Relaxed structures: Ti5Se4

In Ti5Se4, one Ti atom in 15 (7-fold site) was replaced by Sc, Cr or Ru. All runs used one cell of 27 atoms, in which the atoms and the lattice relaxed.

Sc substituting for Ti (7-fold site) in Ti5Se4 (I4/m), 1 in 15, relaxed in r2SCAN:
27
Lattice="-4.9053 4.784 5.2854 -4.95 -4.8279 -5.2854 4.9053 -4.784 5.2854" pbc="T T T"
Ti -4.935 -4.802 -5.232
Se -2.384 -4.289 -1.762
Se -5.532 -2.198 -1.762
Se -0.613 -6.966 -0.008
Ti -3.043 -6.09 -0.014
Ti -3.774 -2.96 0.025
Se -2.622 -0.578 0.035
Ti 1.132 -7.744 1.737
Ti -4.935 -4.802 1.708
Se -2.317 -4.24 1.758
Se -5.518 -2.182 1.77
Ti -1.227 -1.884 1.815
Ti -7.949 -1.306 1.776
Ti -1.881 1.256 1.756
Ti -3.053 -6.054 3.524
Ti 3.038 -3.537 3.524
Ti -3.716 -2.948 3.524
Se 0.581 -2.65 3.524
Se -2.649 -0.563 3.524
Ti -0.023 -0.015 3.524
Sc -6.136 2.828 3.524
Ti -1.227 -1.884 5.232
Se -2.317 -4.24 5.29
Ti -1.881 1.256 5.291
Se -4.301 2.182 5.327
Se 0.604 -2.602 7.006
Se -2.622 -0.578 7.012

Sc substituting for Ti (7-fold site) in Ti5Se4 (I4/m), 1 in 15, relaxed in PBEsol:
27
Lattice="-4.8284 4.7633 5.1795 -4.8779 -4.8127 -5.1795 4.8284 -4.7633 5.1795" pbc="T T T"
Ti -4.866 -4.793 -5.144
Se -2.311 -4.298 -1.726
Se -5.424 -2.186 -1.726
Se -0.594 -6.938 -0.008
Ti -3.005 -6.059 -0.007
Ti -3.673 -2.944 0.024
Se -2.627 -0.543 0.037
Ti 1.155 -7.707 1.703
Ti -4.866 -4.793 1.691
Se -2.249 -4.253 1.721
Se -5.423 -2.175 1.735
Ti -7.833 -1.296 1.733
Ti -1.851 1.24 1.727
Ti -1.243 -1.882 1.761
Ti -3.005 -6.032 3.453
Ti 2.978 -3.529 3.453
Ti -3.631 -2.937 3.453
Se 0.55 -2.641 3.453
Se -2.635 -0.546 3.453
Ti -0.016 -0.012 3.453
Sc -6.078 2.828 3.453
Ti -1.243 -1.882 5.145
Se -2.249 -4.253 5.185
Ti -1.851 1.24 5.179
Se -4.251 2.159 5.217
Se 0.577 -2.604 6.869
Se -2.627 -0.543 6.869

Cr substituting for Ti (7-fold site) in Ti5Se4 (I4/m), 1 in 15, relaxed in r2SCAN:
27
Lattice="-4.83 4.8496 5.2151 -4.7948 -4.8145 -5.2151 4.83 -4.8496 5.2151" pbc="T T T"
Ti -4.793 -4.803 -1.738
Se -2.135 -4.228 -1.738
Se -5.37 -2.189 -1.738
Se -0.532 -7.065 -0.002
Ti -2.91 -6.047 0.007
Ti -3.565 -2.954 -0.021
Se -2.62 -0.585 -0.042
Se -2.183 -4.258 1.745
Se -5.362 -2.215 1.74
Ti -1.235 -1.848 1.72
Ti -7.74 -1.197 1.732
Ti -1.895 1.25 1.736
Ti 1.265 -7.803 1.759
Ti -2.937 -6.081 3.477
Ti 2.937 -3.628 3.477
Ti -3.556 -2.945 3.477
Se 0.56 -2.595 3.477
Se -2.615 -0.558 3.477
Cr -5.943 3.102 3.477
Se -2.183 -4.258 5.209
Ti -1.235 -1.848 5.234
Ti -1.895 1.25 5.217
Se -4.287 2.202 5.209
Se 0.543 -2.648 6.96
Se -2.62 -0.585 6.996
Ti -0.013 -0.028 7.005
Ti -0.013 -0.028 10.379

Cr substituting for Ti (7-fold site) in Ti5Se4 (I4/m), 1 in 15, relaxed in PBEsol:
27
Lattice="-4.7703 4.8146 5.1054 -4.7374 -4.7817 -5.1054 4.7703 -4.8146 5.1054" pbc="T T T"
Ti -4.735 -4.769 -1.702
Se -2.078 -4.223 -1.702
Se -5.284 -2.157 -1.702
Se -2.611 -0.558 -0.052
Se -0.503 -6.992 0.006
Ti -2.875 -6.013 0.006
Ti -3.486 -2.924 -0.029
Ti 1.284 -7.739 1.731
Se -2.127 -4.246 1.707
Se -5.273 -2.178 1.696
Ti -1.239 -1.838 1.679
Ti -7.646 -1.198 1.696
Ti -1.872 1.241 1.7
Ti -2.891 -6.038 3.404
Ti 2.899 -3.575 3.404
Ti -3.502 -2.93 3.404
Se 0.528 -2.593 3.404
Se -2.612 -0.539 3.404
Cr -5.946 3.019 3.404
Se -2.127 -4.246 5.1
Ti -1.239 -1.838 5.128
Ti -1.872 1.241 5.107
Se -4.257 2.175 5.085
Se 0.513 -2.639 6.827
Ti -0.012 -0.022 6.847
Se -2.611 -0.558 6.859
Ti -0.012 -0.022 10.17

Ru substituting for Ti (7-fold site) in Ti5Se4 (I4/m), 1 in 15, relaxed in r2SCAN:
27
Lattice="-4.8154 4.8622 5.211 -4.8142 -4.861 -5.211 4.8154 -4.8622 5.211" pbc="T T T"
Ti -4.821 -4.853 -1.737
Se -2.188 -4.308 -1.737
Se -5.383 -2.219 -1.737
Se -0.562 -7.122 0.002
Ti -2.935 -6.096 0.014
Ti -3.569 -2.963 -0.03
Se -2.654 -0.575 -0.014
Se -2.198 -4.287 1.737
Se -5.377 -2.26 1.735
Ti -1.253 -1.878 1.711
Ti -7.75 -1.234 1.723
Ti 1.246 -7.825 1.767
Ti -1.876 1.241 1.752
Ti -2.965 -6.105 3.474
Ti 2.936 -3.654 3.474
Ti -3.566 -2.978 3.474
Se 0.548 -2.601 3.474
Se -2.609 -0.591 3.474
Ru -5.955 3.105 3.474
Se -2.198 -4.287 5.211
Ti -1.253 -1.878 5.237
Ti -1.876 1.241 5.196
Se -4.241 2.199 5.223
Se 0.575 -2.663 6.936
Se -2.654 -0.575 6.962
Ti -0.003 -0.013 6.97
Ti -0.003 -0.013 10.4

Ru substituting for Ti (7-fold site) in Ti5Se4 (I4/m), 1 in 15, relaxed in PBEsol:
27
Lattice="-4.7702 4.8237 5.1122 -4.7536 -4.8073 -5.1122 4.7702 -4.8237 5.1122" pbc="T T T"
Ti -4.755 -4.797 -1.704
Se -2.124 -4.281 -1.704
Se -5.3 -2.167 -1.704
Se -0.521 -7.031 0.003
Ti -2.887 -6.043 0.009
Ti -3.501 -2.925 -0.038
Se -2.656 -0.535 -0.011
Ti 1.27 -7.748 1.742
Se -2.146 -4.259 1.704
Se -5.291 -2.207 1.701
Ti -1.244 -1.858 1.671
Ti -7.657 -1.22 1.695
Ti -1.859 1.239 1.715
Ti -2.914 -6.055 3.408
Ti 2.902 -3.602 3.408
Ti -3.513 -2.95 3.408
Se 0.521 -2.595 3.408
Se -2.598 -0.568 3.408
Ru -5.945 3.035 3.408
Se -2.146 -4.259 5.113
Ti -1.244 -1.858 5.146
Ti -1.859 1.239 5.101
Se -4.215 2.168 5.123
Se 0.555 -2.656 6.805
Se -2.656 -0.535 6.827
Ti -0.008 -0.014 6.836
Ti -0.008 -0.014 10.205
